In2Al5GaP6Sb2 (Cm)

In2Al5GaP6Sb2 was built from InGa3As3Sb (P3m1; itself made from GaAs by substitution) by replacing As by P, then replacing 83.3% of the Ga by Al in an ordered pattern.

How was it computed?
r2SCAN: meta-GGA DFT (VASP), gave the structure
PBEsol: plane-wave DFT (VASP), relaxed for itself

Computing times, on virtual CPUs of a shared Intel Xeon server
Method | k-points | One run
r2SCAN (VASP) | 6×6×6 | 3.8 min on 8 CPUs
PBEsol (VASP) | 6×6×6 | 4.2 min on 8 CPUs
One run is the wall time to compute the 16-atom cell from scratch, at fixed geometry with those k-points, plus any analysis of its bands, orbitals and charges, which differs between methods.

Spin-orbit coupling is left out of the properties listed below, though the crystal holds Sb. The formation energy's elemental references include orthorhombic P.

Where are the atoms?
The crystal is monoclinic (Cm). Its primitive cell in POSCAR format:
In2Al5GaP6Sb2
1.0
-4.0569 0 0
0 7.0187 -0.0009
2.0285 -3.5076 -13.3985
Al Ga P In Sb
5 1 6 2 2
Direct
0.3693 0.0371 0.7386
0.8695 0.5348 0.739
0.0092 0.3425 0.0184
0.1243 0.7914 0.2486
0.6244 0.2906 0.2487
0.5078 0.8413 0.0156
0.2813 0.9482 0.5627
0.7815 0.4482 0.563
0.6509 0.984 0.3018
0.1509 0.4842 0.3018
0.0354 0.7023 0.0708
0.5354 0.2023 0.0708
0.7466 0.08 0.4932
0.2467 0.58 0.4933
0.9099 0.2424 0.8198
0.409 0.7426 0.8181

What does the calculation predict?
Band gap (eV): r2SCAN gives 0.31, PBEsol gives 0.00
Formation energy (eV/atom): r2SCAN gives −0.432, PBEsol gives −0.282
Volume per atom (Å³): r2SCAN gives 23.85, PBEsol gives 23.67

In r2SCAN the gap is direct in this ordered cell; the valence edge is mainly Sb p; the conduction edge is mainly Ga s and P s. The tight-binding model GFN1-xTB has no result, as it failed a test of convergence.

What is known of its stability?
At 0 K, the machine-learned potential PET-OMAD-S finds no imaginary vibration in a supercell of 64 atoms. Its r2SCAN energy of mixing from InGa3P3Sb and InAl3P3Sb in the P3m1 structure is +5 meV/atom.